Relaxed structures: AgCl

In AgCl, one Ag atom in 16 was replaced by Co, Pt or Hg. All runs used one cell of 32 atoms, in which the atoms and the lattice relaxed.

AgCl (Fm-3m), relaxed in r2SCAN:
{"group": "Fm-3m", "cell": {"a": 5.545}, "sites": [["Ag", "4b", 0, 0, 0.5], ["Cl", "4a", 0, 0, 0]]}

AgCl (Fm-3m), relaxed in r2SCAN+rVV10:
{"group": "Fm-3m", "cell": {"a": 5.499}, "sites": [["Ag", "4b", 0, 0, 0.5], ["Cl", "4a", 0, 0, 0]]}

AgCl (Fm-3m), relaxed in HISS:
{"group": "Fm-3m", "cell": {"a": 5.585}, "sites": [["Ag", "4b", 0, 0, 0.5], ["Cl", "4a", 0, 0, 0]]}

Co substituting for Ag in AgCl (Fm-3m), 1 in 16, spin-polarized, relaxed in r2SCAN:
{"group": "Im-3", "cell": {"a": 11.04}, "sites": [["Ag", "6b", 0, 0, 0.5], ["Ag", "24g", 0, 0.2475, 0.2496], ["Cl", "8c", 0.25, 0.25, 0.25], ["Cl", "12d", 0, 0, 0.2307], ["Cl", "12e", 0, 0.2618, 0.5], ["Co", "2a", 0, 0, 0]]}

Co substituting for Ag in AgCl (Fm-3m), 1 in 16, spin-polarized, relaxed in PBEsol:
{"group": "Im-3", "cell": {"a": 10.862}, "sites": [["Ag", "6b", 0, 0, 0.5], ["Ag", "24g", 0, 0.2463, 0.2509], ["Cl", "8c", 0.25, 0.25, 0.25], ["Cl", "12d", 0, 0, 0.2254], ["Cl", "12e", 0, 0.2703, 0.5], ["Co", "2a", 0, 0, 0]]}

Co substituting for Ag in AgCl (Fm-3m), 1 in 16, spin-polarized, relaxed in r2SCAN+rVV10:
{"group": "Im-3", "cell": {"a": 10.944}, "sites": [["Ag", "6b", 0, 0, 0.5], ["Ag", "24g", 0, 0.2483, 0.2495], ["Cl", "8c", 0.25, 0.25, 0.25], ["Cl", "12d", 0, 0, 0.2318], ["Cl", "12e", 0, 0.2561, 0.5], ["Co", "2a", 0, 0, 0]]}

Co substituting for Ag in AgCl (Fm-3m), 1 in 16, spin-polarized, relaxed in HISS:
{"group": "Im-3", "cell": {"a": 11.109}, "sites": [["Ag", "6b", 0, 0, 0.5], ["Ag", "24g", 0, 0.2478, 0.2484], ["Cl", "8c", 0.25, 0.25, 0.25], ["Cl", "12d", 0, 0, 0.237], ["Cl", "12e", 0, 0.2553, 0.5], ["Co", "2a", 0, 0, 0]]}

Pt substituting for Ag in AgCl (Fm-3m), 1 in 16, spin-polarized, relaxed in r2SCAN:
32
Lattice="8.1613 -0.1415 -5.0913 7.6212 -0.1412 5.8697 0.4112 -7.901 -5.4737" pbc="T T T"
Cl 9.345 -7.061 -6.669
Cl 5.378 -7.001 -6.586
Ag 7.347 -5.088 -6.501
Cl 9.256 -3.116 -6.402
Cl 13.272 -7.137 -6.204
Pt 1.313 -6.913 -4.057
Cl 3.065 -5.158 -3.964
Ag 5.188 -6.993 -3.854
Ag 5.186 -3.034 -3.844
Cl 7.308 -0.91 -3.759
Ag 9.182 -7.076 -3.668
Cl 7.177 -5.062 -3.75
Ag 9.092 -3.084 -3.661
Cl 10.99 -5.265 -3.575
Ag 13.169 -7.166 -3.46
Ag 13.055 -3.197 -3.454
Cl 11.305 -1.449 -3.538
Cl 14.8 -4.95 -3.366
Cl 5.056 -3.038 -1.287
Ag 3.132 -4.954 -1.186
Ag 2.998 -1.006 -1.183
Ag 7.075 -5.088 -0.982
Ag 6.964 -1.118 -1.001
Ag 11.028 -5.094 -0.864
Cl 8.98 -3.118 -0.915
Ag 10.891 -1.147 -0.833
Cl 9.053 -7.056 -0.664
Cl 12.928 -3.18 -0.533
Cl 6.963 -0.984 1.721
Ag 8.853 -3.173 1.821
Cl 10.782 -1.182 1.922
Ag 6.695 -1.12 4.421

Pt substituting for Ag in AgCl (Fm-3m), 1 in 16, spin-polarized, relaxed in PBEsol:
32
Lattice="8.02 -0.1303 -5.0086 7.4883 -0.1304 5.773 0.396 -7.7635 -5.3843" pbc="T T T"
Cl 9.177 -6.928 -6.581
Cl 5.279 -6.874 -6.479
Ag 7.216 -4.992 -6.394
Cl 9.093 -3.051 -6.299
Ag 11.095 -4.991 -6.16
Cl 13.035 -6.998 -6.104
Pt 1.279 -6.795 -3.987
Cl 2.984 -5.087 -3.9
Ag 5.1 -6.855 -3.79
Ag 5.088 -2.98 -3.784
Cl 7.05 -4.963 -3.693
Cl 7.197 -0.87 -3.694
Ag 9.016 -6.943 -3.605
Ag 8.928 -3.02 -3.601
Cl 10.784 -5.172 -3.516
Cl 11.111 -1.411 -3.486
Ag 12.933 -7.03 -3.404
Ag 12.826 -3.127 -3.403
Cl 14.54 -4.844 -3.316
Cl 4.964 -2.981 -1.285
Ag 2.945 -0.983 -1.176
Ag 6.949 -4.993 -0.979
Ag 6.832 -1.1 -0.971
Ag 10.835 -4.99 -0.856
Cl 8.82 -3.052 -0.9
Ag 10.7 -1.114 -0.819
Ag 14.587 -1.233 -0.664
Cl 8.885 -6.927 -0.628
Cl 12.696 -3.115 -0.512
Cl 6.852 -0.949 1.699
Ag 8.707 -3.1 1.792
Cl 10.596 -1.147 1.886

Pt substituting for Ag in AgCl (Fm-3m), 1 in 16, spin-polarized, relaxed in r2SCAN+rVV10:
32
Lattice="8.083 -0.1196 -5.0555 7.5466 -0.1195 5.826 0.3876 -7.8243 -5.4349" pbc="T T T"
Cl 9.24 -6.967 -6.606
Cl 5.311 -6.917 -6.543
Ag 7.262 -5.019 -6.459
Cl 9.157 -3.065 -6.355
Cl 13.124 -7.037 -6.16
Ag 11.17 -5.02 -6.229
Pt 1.282 -6.844 -4.027
Cl 3.032 -5.092 -3.939
Ag 5.126 -6.912 -3.826
Ag 5.125 -2.995 -3.82
Cl 7.094 -4.996 -3.723
Cl 7.225 -0.893 -3.729
Ag 9.076 -6.984 -3.634
Ag 9 -3.031 -3.635
Cl 10.882 -5.175 -3.548
Cl 11.177 -1.386 -3.521
Ag 13.023 -7.06 -3.437
Ag 12.923 -3.132 -3.435
Cl 14.666 -4.879 -3.349
Cl 4.997 -2.997 -1.266
Ag 2.97 -0.991 -1.178
Ag 6.991 -5.018 -0.98
Ag 6.893 -1.09 -0.991
Ag 10.907 -5.018 -0.855
Cl 8.889 -3.063 -0.913
Ag 10.785 -1.11 -0.831
Cl 8.946 -6.968 -0.677
Ag 14.708 -1.212 -0.663
Cl 12.796 -3.116 -0.548
Cl 6.883 -0.967 1.707
Ag 8.76 -3.114 1.807
Cl 10.673 -1.144 1.907

Pt substituting for Ag in AgCl (Fm-3m), 1 in 16, spin-polarized, relaxed in HISS:
32
Lattice="8.2289 -0.1558 -5.1243 7.6847 -0.1561 5.9084 0.4278 -7.9663 -5.5085" pbc="T T T"
Pt 9.553 -7.138 -9.199
Cl 9.429 -7.139 -6.705
Cl 5.436 -7.065 -6.631
Ag 7.413 -5.137 -6.554
Cl 9.337 -3.157 -6.441
Ag 11.382 -5.169 -6.314
Cl 13.393 -7.218 -6.241
Cl 3.089 -5.215 -3.986
Ag 5.256 -7.052 -3.877
Ag 5.223 -3.078 -3.878
Cl 7.25 -5.11 -3.779
Cl 7.359 -0.94 -3.776
Ag 9.277 -7.142 -3.679
Ag 9.186 -3.118 -3.683
Cl 11.095 -5.322 -3.589
Cl 11.418 -1.477 -3.571
Ag 13.296 -7.233 -3.481
Ag 13.178 -3.236 -3.487
Cl 14.935 -4.998 -3.397
Cl 5.096 -3.079 -1.306
Ag 3.029 -1.022 -1.2
Ag 7.139 -5.138 -0.997
Ag 7.018 -1.143 -1.001
Ag 11.113 -5.169 -0.851
Cl 9.061 -3.157 -0.923
Ag 10.988 -1.179 -0.848
Cl 9.13 -7.139 -0.658
Ag 14.976 -1.3 -0.659
Cl 13.033 -3.235 -0.541
Cl 7.031 -0.996 1.741
Ag 8.939 -3.202 1.835
Cl 10.878 -1.205 1.93

Hg substituting for Ag in AgCl (Fm-3m), 1 in 16, relaxed in r2SCAN:
{"group": "Im-3m", "cell": {"a": 11.146}, "sites": [["Ag", "6b", 0, 0, 0.5], ["Ag", "24h", 0, 0.2509, 0.2509], ["Cl", "8c", 0.25, 0.25, 0.25], ["Cl", "12d", 0, 0.25, 0.5], ["Cl", "12e", 0, 0, 0.264], ["Hg", "2a", 0, 0, 0]]}

Hg substituting for Ag in AgCl (Fm-3m), 1 in 16, relaxed in PBEsol:
{"group": "Im-3m", "cell": {"a": 10.95}, "sites": [["Ag", "6b", 0, 0, 0.5], ["Ag", "24h", 0, 0.2508, 0.2508], ["Cl", "8c", 0.25, 0.25, 0.25], ["Cl", "12d", 0, 0.25, 0.5], ["Cl", "12e", 0, 0, 0.2642], ["Hg", "2a", 0, 0, 0]]}

Hg substituting for Ag in AgCl (Fm-3m), 1 in 16, relaxed in r2SCAN+rVV10:
{"group": "Im-3m", "cell": {"a": 11.052}, "sites": [["Ag", "6b", 0, 0, 0.5], ["Ag", "24h", 0, 0.2507, 0.2507], ["Cl", "8c", 0.25, 0.25, 0.25], ["Cl", "12d", 0, 0.25, 0.5], ["Cl", "12e", 0, 0, 0.2635], ["Hg", "2a", 0, 0, 0]]}
